Relaxed structures: Sc2InN3

In Sc2InN3, every Sc atom was replaced by Al, Ga or Y. Each began in the structure of Sc2InN3, and the atoms and the lattice relaxed within its symmetry.

Ga2InN3 (P-3m1), relaxed in PBE (VASP):
{"group": "P-3m1", "cell": {"a": 3.125, "c": 7.692}, "sites": [["Ga", "2d", "1/3", "2/3", 0.6589], ["In", "1a", 0, 0, 0], ["N", "1b", 0, 0, 0.5], ["N", "2d", "1/3", "2/3", 0.187]]}

Y2InN3 (P-3m1), relaxed in PBE (VASP):
{"group": "P-3m1", "cell": {"a": 3.453, "c": 8.217}, "sites": [["In", "1a", 0, 0, 0], ["N", "1b", 0, 0, 0.5], ["N", "2d", "1/3", "2/3", 0.1637], ["Y", "2d", "1/3", "2/3", 0.6734]]}

Y2InN3 (P-3m1), held on the lattice of Sc2InN3, relaxed in PBE (VASP):
{"group": "P-3m1", "cell": {"a": 3.255, "c": 7.87}, "sites": [["In", "1a", 0, 0, 0], ["N", "1b", 0, 0, 0.5], ["N", "2d", "1/3", "2/3", 0.1614], ["Y", "2d", "1/3", "2/3", 0.6741]]}
